Relaxed structures: CaCuAsF

A uniaxial stress strained CaCuAsF along [100]. Positive strain is tensile. Indices refer to the conventional cell of the ordered crystal (P4/nmm). The atoms and the rest of the lattice relaxed, so that the only stress is the imposed one.

CaCuAsF (P4/nmm), relaxed in r2SCAN+D3(BJ):
{"group": "P4/nmm", "origin": 2, "cell": {"a": 3.775, "c": 8.98}, "sites": [["As", "2c", 0.25, 0.25, 0.1716], ["Ca", "2c", 0.25, 0.25, 0.6477], ["Cu", "2a", 0.25, 0.75, 0], ["F", "2b", 0.25, 0.75, 0.5]]}

CaCuAsF (P4/nmm), relaxed in HSE06:
{"group": "P4/nmm", "origin": 2, "cell": {"a": 3.785, "c": 9.291}, "sites": [["As", "2c", 0.25, 0.25, 0.1706], ["Ca", "2c", 0.25, 0.25, 0.6445], ["Cu", "2a", 0.25, 0.75, 0], ["F", "2b", 0.25, 0.75, 0.5]]}

CaCuAsF (P4/nmm), -1% uniaxial strain along [100], relaxed in r2SCAN:
{"group": "Pmmn", "origin": 2, "cell": {"a": 3.754, "b": 3.805, "c": 9.12}, "sites": [["As", "2b", 0.25, 0.75, 0.8295], ["Ca", "2b", 0.25, 0.75, 0.3533], ["Cu", "2a", 0.25, 0.25, 0.9985], ["F", "2a", 0.25, 0.25, 0.4993]]}

CaCuAsF (P4/nmm), -1% uniaxial strain along [100], relaxed in PBEsol:
{"group": "Pmmn", "origin": 2, "cell": {"a": 3.729, "b": 3.776, "c": 9.044}, "sites": [["As", "2b", 0.25, 0.75, 0.8283], ["Ca", "2b", 0.25, 0.75, 0.3525], ["Cu", "2a", 0.25, 0.25, 0.9983], ["F", "2a", 0.25, 0.25, 0.4993]]}

CaCuAsF (P4/nmm), -1% uniaxial strain along [100], relaxed in r2SCAN+D3(BJ):
{"group": "Pmmn", "origin": 2, "cell": {"a": 3.737, "b": 3.786, "c": 9.021}, "sites": [["As", "2b", 0.25, 0.75, 0.8284], ["Ca", "2b", 0.25, 0.75, 0.3524], ["Cu", "2a", 0.25, 0.25, 0.9984], ["F", "2a", 0.25, 0.25, 0.4993]]}

CaCuAsF (P4/nmm), -1% uniaxial strain along [100], relaxed in HSE06:
{"group": "Pmmn", "origin": 2, "cell": {"a": 3.746, "b": 3.807, "c": 9.308}, "sites": [["As", "2b", 0.25, 0.75, 0.8294], ["Ca", "2b", 0.25, 0.75, 0.3554], ["Cu", "2a", 0.25, 0.25, 0.998], ["F", "2a", 0.25, 0.25, 0.4994]]}

CaCuAsF (P4/nmm), -0.5% uniaxial strain along [100], relaxed in r2SCAN:
{"group": "Pmmn", "origin": 2, "cell": {"a": 3.773, "b": 3.799, "c": 9.103}, "sites": [["As", "2b", 0.25, 0.75, 0.8295], ["Ca", "2b", 0.25, 0.75, 0.3534], ["Cu", "2a", 0.25, 0.25, 0.9992], ["F", "2a", 0.25, 0.25, 0.4997]]}

CaCuAsF (P4/nmm), -0.5% uniaxial strain along [100], relaxed in PBEsol:
{"group": "Pmmn", "origin": 2, "cell": {"a": 3.748, "b": 3.771, "c": 9.024}, "sites": [["As", "2b", 0.25, 0.75, 0.8283], ["Ca", "2b", 0.25, 0.75, 0.3525], ["Cu", "2a", 0.25, 0.25, 0.9992], ["F", "2a", 0.25, 0.25, 0.4997]]}

CaCuAsF (P4/nmm), -0.5% uniaxial strain along [100], relaxed in r2SCAN+D3(BJ):
{"group": "Pmmn", "origin": 2, "cell": {"a": 3.756, "b": 3.78, "c": 9.003}, "sites": [["As", "2b", 0.25, 0.75, 0.8284], ["Ca", "2b", 0.25, 0.75, 0.3523], ["Cu", "2a", 0.25, 0.25, 0.9992], ["F", "2a", 0.25, 0.25, 0.4996]]}

CaCuAsF (P4/nmm), -0.5% uniaxial strain along [100], relaxed in HSE06:
{"group": "Pmmn", "origin": 2, "cell": {"a": 3.765, "b": 3.794, "c": 9.303}, "sites": [["As", "2b", 0.25, 0.75, 0.8294], ["Ca", "2b", 0.25, 0.75, 0.3555], ["Cu", "2a", 0.25, 0.25, 0.999], ["F", "2a", 0.25, 0.25, 0.4997]]}

CaCuAsF (P4/nmm), +0.5% uniaxial strain along [100], relaxed in r2SCAN:
{"group": "Pmmn", "origin": 2, "cell": {"a": 3.789, "b": 3.811, "c": 9.058}, "sites": [["As", "2b", 0.25, 0.75, 0.8295], ["Ca", "2b", 0.25, 0.75, 0.3532], ["Cu", "2a", 0.25, 0.25, 0.9992], ["F", "2a", 0.25, 0.25, 0.4996]]}

CaCuAsF (P4/nmm), +0.5% uniaxial strain along [100], relaxed in PBEsol:
{"group": "Pmmn", "origin": 2, "cell": {"a": 3.764, "b": 3.786, "c": 8.971}, "sites": [["As", "2b", 0.25, 0.75, 0.8284], ["Ca", "2b", 0.25, 0.75, 0.3522], ["Cu", "2a", 0.25, 0.25, 0.9991], ["F", "2a", 0.25, 0.25, 0.4997]]}

CaCuAsF (P4/nmm), +0.5% uniaxial strain along [100], relaxed in r2SCAN+D3(BJ):
{"group": "Pmmn", "origin": 2, "cell": {"a": 3.772, "b": 3.794, "c": 8.951}, "sites": [["As", "2b", 0.25, 0.75, 0.8284], ["Ca", "2b", 0.25, 0.75, 0.3521], ["Cu", "2a", 0.25, 0.25, 0.9992], ["F", "2a", 0.25, 0.25, 0.4997]]}

CaCuAsF (P4/nmm), +0.5% uniaxial strain along [100], relaxed in HSE06:
{"group": "Pmmn", "origin": 2, "cell": {"a": 3.774, "b": 3.803, "c": 9.282}, "sites": [["As", "2b", 0.25, 0.75, 0.8294], ["Ca", "2b", 0.25, 0.75, 0.3555], ["Cu", "2a", 0.25, 0.25, 0.9991], ["F", "2a", 0.25, 0.25, 0.4997]]}

CaCuAsF (P4/nmm), +1% uniaxial strain along [100], relaxed in r2SCAN:
{"group": "Pmmn", "origin": 2, "cell": {"a": 3.787, "b": 3.83, "c": 9.025}, "sites": [["As", "2b", 0.25, 0.75, 0.8297], ["Ca", "2b", 0.25, 0.75, 0.353], ["Cu", "2a", 0.25, 0.25, 0.9984], ["F", "2a", 0.25, 0.25, 0.4994]]}

CaCuAsF (P4/nmm), +1% uniaxial strain along [100], relaxed in PBEsol:
{"group": "Pmmn", "origin": 2, "cell": {"a": 3.762, "b": 3.805, "c": 8.934}, "sites": [["As", "2b", 0.25, 0.75, 0.8285], ["Ca", "2b", 0.25, 0.75, 0.352], ["Cu", "2a", 0.25, 0.25, 0.9983], ["F", "2a", 0.25, 0.25, 0.4995]]}

CaCuAsF (P4/nmm), +1% uniaxial strain along [100], relaxed in r2SCAN+D3(BJ):
{"group": "Pmmn", "origin": 2, "cell": {"a": 3.771, "b": 3.812, "c": 8.914}, "sites": [["As", "2b", 0.25, 0.75, 0.8286], ["Ca", "2b", 0.25, 0.75, 0.3519], ["Cu", "2a", 0.25, 0.25, 0.9985], ["F", "2a", 0.25, 0.25, 0.4994]]}

CaCuAsF (P4/nmm), +1% uniaxial strain along [100], relaxed in HSE06:
{"group": "Pmmn", "origin": 2, "cell": {"a": 3.763, "b": 3.822, "c": 9.271}, "sites": [["As", "2b", 0.25, 0.75, 0.8294], ["Ca", "2b", 0.25, 0.75, 0.3554], ["Cu", "2a", 0.25, 0.25, 0.9982], ["F", "2a", 0.25, 0.25, 0.4994]]}

CaCuAsF (P4/nmm), +1% uniaxial strain along [100], other dimensions held, relaxed in r2SCAN:
{"group": "Pmmn", "origin": 2, "cell": {"a": 3.792, "b": 3.83, "c": 9.087}, "sites": [["As", "2b", 0.25, 0.75, 0.8302], ["Ca", "2b", 0.25, 0.75, 0.3535], ["Cu", "2a", 0.25, 0.25, 0.9988], ["F", "2a", 0.25, 0.25, 0.4995]]}

CaCuAsF (P4/nmm), +1% uniaxial strain along [100], other dimensions held, relaxed in PBEsol:
{"group": "Pmmn", "origin": 2, "cell": {"a": 3.767, "b": 3.805, "c": 9.0}, "sites": [["As", "2b", 0.25, 0.75, 0.829], ["Ca", "2b", 0.25, 0.75, 0.3526], ["Cu", "2a", 0.25, 0.25, 0.9985], ["F", "2a", 0.25, 0.25, 0.4995]]}

CaCuAsF (P4/nmm), +1% uniaxial strain along [100], other dimensions held, relaxed in r2SCAN+D3(BJ):
{"group": "Pmmn", "origin": 2, "cell": {"a": 3.775, "b": 3.812, "c": 8.982}, "sites": [["As", "2b", 0.25, 0.75, 0.829], ["Ca", "2b", 0.25, 0.75, 0.3525], ["Cu", "2a", 0.25, 0.25, 0.9987], ["F", "2a", 0.25, 0.25, 0.4995]]}

CaCuAsF (P4/nmm), +1% uniaxial strain along [100], other dimensions held, relaxed in HSE06:
{"group": "Pmmn", "origin": 2, "cell": {"a": 3.784, "b": 3.822, "c": 9.296}, "sites": [["As", "2b", 0.25, 0.75, 0.8298], ["Ca", "2b", 0.25, 0.75, 0.3558], ["Cu", "2a", 0.25, 0.25, 0.9988], ["F", "2a", 0.25, 0.25, 0.4997]]}
